Relaxed structures: InAl2GaSb3As

Biaxial strain was applied to InAl2GaSb3As in the (001) plane. Positive strain is tensile. Indices refer to the conventional cell of the ordered crystal (Pm). The atoms and the rest of the lattice relaxed, so that the only stress is the imposed one.

InAl2GaSb3As (Pm), relaxed in SG4 (VASP):
{"group": "Pm", "cell": {"a": 7.08, "b": 4.316, "c": 7.468, "beta": 90.13}, "sites": [["Al", "1b", 0.012, 0.5, 0.8537], ["Al", "1b", 0.4761, 0.5, 0.1673], ["As", "1b", 0.1254, 0.5, 0.1715], ["Ga", "1a", 0.0064, 0, 0.317], ["In", "1a", 0.5059, 0, 0.6619], ["Sb", "1a", 0.1115, 0, 0.6642], ["Sb", "1a", 0.6293, 0, 0.3118], ["Sb", "1b", 0.6376, 0.5, 0.8527]]}

InAl2GaSb3As (Pm), relaxed in HSE06 (VASP):
{"group": "Pm", "cell": {"a": 7.114, "b": 4.334, "c": 7.494, "beta": 90.1}, "sites": [["Al", "1b", 0.0096, 0.5, 0.8498], ["Al", "1b", 0.479, 0.5, 0.1683], ["As", "1b", 0.1271, 0.5, 0.1672], ["Ga", "1a", 0.0048, 0, 0.3167], ["In", "1a", 0.5063, 0, 0.6659], ["Sb", "1a", 0.1126, 0, 0.6635], ["Sb", "1a", 0.6278, 0, 0.3154], ["Sb", "1b", 0.6368, 0.5, 0.8531]]}

InAl2GaSb3As (Pm), -1% biaxial strain in the (001) plane, relaxed in r2SCAN (VASP):
{"group": "Pm", "cell": {"a": 7.057, "b": 4.293, "c": 7.562, "beta": 90.12}, "sites": [["Al", "1b", 0.0111, 0.5, 0.8524], ["Al", "1b", 0.4777, 0.5, 0.1677], ["As", "1b", 0.1264, 0.5, 0.1674], ["Ga", "1a", 0.007, 0, 0.3163], ["In", "1a", 0.5058, 0, 0.663], ["Sb", "1a", 0.1109, 0, 0.6623], ["Sb", "1a", 0.6285, 0, 0.3159], ["Sb", "1b", 0.6367, 0.5, 0.855]]}

InAl2GaSb3As (Pm), -1% biaxial strain in the (001) plane, relaxed in PBEsol (VASP):
{"group": "Pm", "cell": {"a": 7.029, "b": 4.283, "c": 7.539, "beta": 90.12}, "sites": [["Al", "1b", 0.0123, 0.5, 0.8525], ["Al", "1b", 0.4771, 0.5, 0.1679], ["As", "1b", 0.1248, 0.5, 0.1691], ["Ga", "1a", 0.007, 0, 0.3167], ["In", "1a", 0.5064, 0, 0.6623], ["Sb", "1a", 0.111, 0, 0.6616], ["Sb", "1a", 0.629, 0, 0.3154], ["Sb", "1b", 0.6365, 0.5, 0.8545]]}

InAl2GaSb3As (Pm), -1% biaxial strain in the (001) plane, relaxed in SG4 (VASP):
{"group": "Pm", "cell": {"a": 7.009, "b": 4.273, "c": 7.527, "beta": 90.13}, "sites": [["Al", "1b", 0.0133, 0.5, 0.8531], ["Al", "1b", 0.4763, 0.5, 0.168], ["As", "1b", 0.1244, 0.5, 0.1694], ["Ga", "1a", 0.0074, 0, 0.316], ["In", "1a", 0.5064, 0, 0.6621], ["Sb", "1a", 0.11, 0, 0.6613], ["Sb", "1a", 0.629, 0, 0.3148], ["Sb", "1b", 0.6371, 0.5, 0.8555]]}

InAl2GaSb3As (Pm), -1% biaxial strain in the (001) plane, relaxed in HSE06 (VASP):
{"group": "Pm", "cell": {"a": 7.042, "b": 4.29, "c": 7.534, "beta": 90.1}, "sites": [["Al", "1b", 0.0105, 0.5, 0.848], ["Al", "1b", 0.4792, 0.5, 0.1699], ["As", "1b", 0.1265, 0.5, 0.1647], ["Ga", "1a", 0.005, 0, 0.3149], ["In", "1a", 0.507, 0, 0.6675], ["Sb", "1a", 0.1117, 0, 0.6601], ["Sb", "1a", 0.6275, 0, 0.3188], ["Sb", "1b", 0.6365, 0.5, 0.8563]]}

InAl2GaSb3As (Pm), +1% biaxial strain in the (001) plane, relaxed in r2SCAN (VASP):
{"group": "Pm", "cell": {"a": 7.2, "b": 4.379, "c": 7.467, "beta": 90.15}, "sites": [["Al", "1b", 0.0095, 0.5, 0.8532], ["Al", "1b", 0.4773, 0.5, 0.1668], ["As", "1b", 0.1277, 0.5, 0.1704], ["Ga", "1a", 0.0056, 0, 0.3176], ["In", "1a", 0.5044, 0, 0.6633], ["Sb", "1a", 0.1129, 0, 0.6667], ["Sb", "1a", 0.6287, 0, 0.3114], ["Sb", "1b", 0.6379, 0.5, 0.8505]]}

InAl2GaSb3As (Pm), +1% biaxial strain in the (001) plane, relaxed in PBEsol (VASP):
{"group": "Pm", "cell": {"a": 7.171, "b": 4.369, "c": 7.434, "beta": 90.13}, "sites": [["Al", "1b", 0.0102, 0.5, 0.8534], ["Al", "1b", 0.4765, 0.5, 0.1671], ["As", "1b", 0.1263, 0.5, 0.1724], ["Ga", "1a", 0.0057, 0, 0.3179], ["In", "1a", 0.5051, 0, 0.6624], ["Sb", "1a", 0.1132, 0, 0.6665], ["Sb", "1a", 0.6294, 0, 0.3103], ["Sb", "1b", 0.6377, 0.5, 0.85]]}

InAl2GaSb3As (Pm), +1% biaxial strain in the (001) plane, relaxed in SG4 (VASP):
{"group": "Pm", "cell": {"a": 7.151, "b": 4.36, "c": 7.413, "beta": 90.14}, "sites": [["Al", "1b", 0.011, 0.5, 0.8542], ["Al", "1b", 0.4757, 0.5, 0.167], ["As", "1b", 0.1261, 0.5, 0.1733], ["Ga", "1a", 0.0059, 0, 0.3175], ["In", "1a", 0.505, 0, 0.662], ["Sb", "1a", 0.1125, 0, 0.6666], ["Sb", "1a", 0.6295, 0, 0.3091], ["Sb", "1b", 0.6383, 0.5, 0.8503]]}

InAl2GaSb3As (Pm), +1% biaxial strain in the (001) plane, relaxed in HSE06 (VASP):
{"group": "Pm", "cell": {"a": 7.185, "b": 4.377, "c": 7.455, "beta": 90.11}, "sites": [["Al", "1b", 0.0088, 0.5, 0.8514], ["Al", "1b", 0.4788, 0.5, 0.1669], ["As", "1b", 0.1277, 0.5, 0.1693], ["Ga", "1a", 0.0043, 0, 0.3184], ["In", "1a", 0.5057, 0, 0.6647], ["Sb", "1a", 0.1136, 0, 0.6666], ["Sb", "1a", 0.6278, 0, 0.3124], ["Sb", "1b", 0.6373, 0.5, 0.8504]]}

InAl2GaSb3As (Pm), +2% biaxial strain in the (001) plane, relaxed in r2SCAN (VASP):
{"group": "Pm", "cell": {"a": 7.271, "b": 4.423, "c": 7.418, "beta": 90.2}, "sites": [["Al", "1b", 0.0086, 0.5, 0.8526], ["Al", "1b", 0.4773, 0.5, 0.1671], ["As", "1b", 0.1283, 0.5, 0.1711], ["Ga", "1a", 0.0053, 0, 0.3176], ["In", "1a", 0.5037, 0, 0.6646], ["Sb", "1a", 0.1137, 0, 0.6684], ["Sb", "1a", 0.6287, 0, 0.31], ["Sb", "1b", 0.6384, 0.5, 0.8487]]}

InAl2GaSb3As (Pm), +2% biaxial strain in the (001) plane, relaxed in PBEsol (VASP):
{"group": "Pm", "cell": {"a": 7.242, "b": 4.412, "c": 7.38, "beta": 90.18}, "sites": [["Al", "1b", 0.0094, 0.5, 0.8531], ["Al", "1b", 0.4762, 0.5, 0.1674], ["As", "1b", 0.1269, 0.5, 0.1736], ["Ga", "1a", 0.0054, 0, 0.3178], ["In", "1a", 0.5042, 0, 0.6633], ["Sb", "1a", 0.1141, 0, 0.6684], ["Sb", "1a", 0.6295, 0, 0.3084], ["Sb", "1b", 0.6384, 0.5, 0.848]]}

InAl2GaSb3As (Pm), +2% biaxial strain in the (001) plane, relaxed in SG4 (VASP):
{"group": "Pm", "cell": {"a": 7.222, "b": 4.403, "c": 7.357, "beta": 90.18}, "sites": [["Al", "1b", 0.0101, 0.5, 0.8537], ["Al", "1b", 0.4754, 0.5, 0.1675], ["As", "1b", 0.1267, 0.5, 0.1744], ["Ga", "1a", 0.0056, 0, 0.317], ["In", "1a", 0.5041, 0, 0.6632], ["Sb", "1a", 0.1133, 0, 0.6684], ["Sb", "1a", 0.6297, 0, 0.3073], ["Sb", "1b", 0.6391, 0.5, 0.8485]]}

InAl2GaSb3As (Pm), +2% biaxial strain in the (001) plane, relaxed in HSE06 (VASP):
{"group": "Pm", "cell": {"a": 7.256, "b": 4.42, "c": 7.418, "beta": 90.14}, "sites": [["Al", "1b", 0.0084, 0.5, 0.8519], ["Al", "1b", 0.4784, 0.5, 0.1662], ["As", "1b", 0.1281, 0.5, 0.1706], ["Ga", "1a", 0.0038, 0, 0.3189], ["In", "1a", 0.5052, 0, 0.6647], ["Sb", "1a", 0.1145, 0, 0.6683], ["Sb", "1a", 0.6275, 0, 0.3106], ["Sb", "1b", 0.638, 0.5, 0.8488]]}

InAl2GaSb3As (Pm), +2% biaxial strain in the (001) plane, other dimensions held, relaxed in r2SCAN (VASP):
{"group": "Pm", "cell": {"a": 7.271, "b": 4.423, "c": 7.514, "beta": 90.14}, "sites": [["Al", "1b", 0.0089, 0.5, 0.8529], ["Al", "1b", 0.4779, 0.5, 0.1666], ["As", "1b", 0.1282, 0.5, 0.1697], ["Ga", "1a", 0.0055, 0, 0.3176], ["In", "1a", 0.5044, 0, 0.6641], ["Sb", "1a", 0.1134, 0, 0.6674], ["Sb", "1a", 0.628, 0, 0.3118], ["Sb", "1b", 0.6378, 0.5, 0.85]]}

InAl2GaSb3As (Pm), +2% biaxial strain in the (001) plane, other dimensions held, relaxed in PBEsol (VASP):
{"group": "Pm", "cell": {"a": 7.242, "b": 4.412, "c": 7.485, "beta": 90.13}, "sites": [["Al", "1b", 0.0096, 0.5, 0.8531], ["Al", "1b", 0.477, 0.5, 0.1668], ["As", "1b", 0.1267, 0.5, 0.1717], ["Ga", "1a", 0.0055, 0, 0.3181], ["In", "1a", 0.505, 0, 0.6631], ["Sb", "1a", 0.1138, 0, 0.6671], ["Sb", "1a", 0.6287, 0, 0.3106], ["Sb", "1b", 0.6376, 0.5, 0.8494]]}

InAl2GaSb3As (Pm), +2% biaxial strain in the (001) plane, other dimensions held, relaxed in SG4 (VASP):
{"group": "Pm", "cell": {"a": 7.222, "b": 4.403, "c": 7.468, "beta": 90.14}, "sites": [["Al", "1b", 0.0103, 0.5, 0.8538], ["Al", "1b", 0.4763, 0.5, 0.1667], ["As", "1b", 0.1266, 0.5, 0.1724], ["Ga", "1a", 0.0058, 0, 0.3176], ["In", "1a", 0.505, 0, 0.6628], ["Sb", "1a", 0.113, 0, 0.6672], ["Sb", "1a", 0.6288, 0, 0.3096], ["Sb", "1b", 0.6382, 0.5, 0.8499]]}

InAl2GaSb3As (Pm), +2% biaxial strain in the (001) plane, other dimensions held, relaxed in HSE06 (VASP):
{"group": "Pm", "cell": {"a": 7.256, "b": 4.42, "c": 7.493, "beta": 90.11}, "sites": [["Al", "1b", 0.0085, 0.5, 0.8508], ["Al", "1b", 0.4791, 0.5, 0.1668], ["As", "1b", 0.128, 0.5, 0.1687], ["Ga", "1a", 0.0039, 0, 0.3183], ["In", "1a", 0.5058, 0, 0.6657], ["Sb", "1a", 0.1143, 0, 0.6667], ["Sb", "1a", 0.6271, 0, 0.3128], ["Sb", "1b", 0.6374, 0.5, 0.8502]]}
